Relaxed structures: AuCuSn2

In AuCuSn2, every Cu atom was replaced by Ni or Pd. Each began in the structure of AuCuSn2, and the atoms and the lattice relaxed within its symmetry.

AuCuSn2 (P-31m), relaxed in PBE (CP2K):
{"group": "P-31m", "cell": {"a": 7.558, "c": 5.354}, "sites": [["Au", "1b", 0, 0, 0.5], ["Au", "2c", "1/3", "2/3", 0], ["Cu", "1a", 0, 0, 0], ["Cu", "2d", "1/3", "2/3", 0.5], ["Sn", "6k", 0, 0.3362, 0.258]]}

AuNiSn2 (P-31m), relaxed in PBE (CP2K):
{"group": "P-31m", "cell": {"a": 7.381, "c": 5.325}, "sites": [["Au", "1b", 0, 0, 0.5], ["Au", "2c", "1/3", "2/3", 0], ["Ni", "1a", 0, 0, 0], ["Ni", "2d", "1/3", "2/3", 0.5], ["Sn", "6k", 0, 0.3378, 0.266]]}

AuPdSn2 (P-31m), relaxed in PBE (CP2K):
{"group": "P-31m", "cell": {"a": 7.404, "c": 5.693}, "sites": [["Au", "1b", 0, 0, 0.5], ["Au", "2c", "1/3", "2/3", 0], ["Pd", "1a", 0, 0, 0], ["Pd", "2d", "1/3", "2/3", 0.5], ["Sn", "6k", 0, 0.3337, 0.2545]]}

AuPdSn2 (P-31m), held on the lattice of AuCuSn2, relaxed in PBEsol (Quantum ESPRESSO):
{"group": "P-31m", "cell": {"a": 7.355, "c": 5.239}, "sites": [["Au", "1b", 0, 0, 0.5], ["Au", "2c", "1/3", "2/3", 0], ["Pd", "1a", 0, 0, 0], ["Pd", "2d", "1/3", "2/3", 0.5], ["Sn", "6k", 0, 0.3339, 0.2558]]}

AuPdSn2 (P-31m), held on the lattice of AuCuSn2, relaxed in PBE (CP2K):
{"group": "P-31m", "cell": {"a": 7.558, "c": 5.354}, "sites": [["Au", "1b", 0, 0, 0.5], ["Au", "2c", "1/3", "2/3", 0], ["Pd", "1a", 0, 0, 0], ["Pd", "2d", "1/3", "2/3", 0.5], ["Sn", "6k", 0, 0.3338, 0.2555]]}
